Monoclinic AuAsS from first principles

This crystal was built from AuAsTe (Cm) by replacing Te by S.

Our DFT code relaxed the cell in r2SCAN+D3(BJ), with our DFT code's soft PAW datasets, plane waves to 500 eV, Gaussian smearing of 0.1 eV. A copy was also relaxed with rVV10 (our DFT code) and LDA (GPAW).

Computing times, on virtual CPUs of a shared AMD EPYC server
Method | k-points | One run
r2SCAN+D3(BJ) (our DFT code) | 7×7×6 | 79 s on 1 CPU
r2SCAN+D3(BJ) (VASP) | 7×7×6 | not given
rVV10 (our DFT code) | 7×7×6 | 57 s on 1 CPU
LDA (GPAW) | 7×7×6 | not given
TM (VASP) | 7×7×6 | not given
MS2 (GPAW) | 7×7×6 | not given
HSE06+D3(BJ) (our DFT code) | 6×6×5 | 2 min on 2 CPUs
One run is the wall time to compute the 6-atom cell from scratch, at fixed geometry with those k-points, plus any analysis of its bands, orbitals and charges, which differs between methods.

A machine-learned potential finds that this structure, once disturbed, distorts and gains at least 20 meV per atom. The formation energy's elemental references include the S8 molecule. The density of states is a broadened average over interpolated bands, and can be 20% or more from the value at the Fermi level itself.

Property | Method and value
Formation energy (eV/atom) | r2SCAN+D3(BJ) gives 0.052, rVV10 gives 0.015
Volume per atom (Å³) | r2SCAN+D3(BJ) gives 20.40, rVV10 gives 21.96, LDA gives 18.82
Bulk modulus (GPa) | rVV10 gives 42
Density of states at E_F (states/eV per atom) | r2SCAN+D3(BJ) gives 0.38, rVV10 gives 0.48, LDA gives 0.38
Highest phonon at Γ (cm⁻¹) | r2SCAN+D3(BJ) gives 310, rVV10 gives 291

It has no band gap in r2SCAN+D3(BJ), and the states at the Fermi level are mainly S p and As p. With 10×10×8 k-points in place of 7×7×6, r2SCAN+D3(BJ) gives a density of states at E_F of 0.34 states/eV per atom.

At 0 K, r2SCAN+D3(BJ) finds no imaginary vibration at the zone centre. The hybrid HSE06+D3(BJ) in our DFT code relaxes the crystal into a higher symmetry, or very nearly so. In r2SCAN+D3(BJ) it is unstable against its elements.

The crystal is monoclinic (Cm). Its primitive cell in extended XYZ format, in Å:
6
Lattice="4.0829 -2.7948 -0.2221 4.0829 2.7948 -0.2221 -1.8032 0 5.4613" pbc="T T T"
As 2.476 -1.263 1.505
As 2.476 1.263 1.505
S 3.876 1.398 3.316
S 3.876 -1.398 3.316
Au 2.315 -1.395 5.145
Au 2.315 1.395 5.145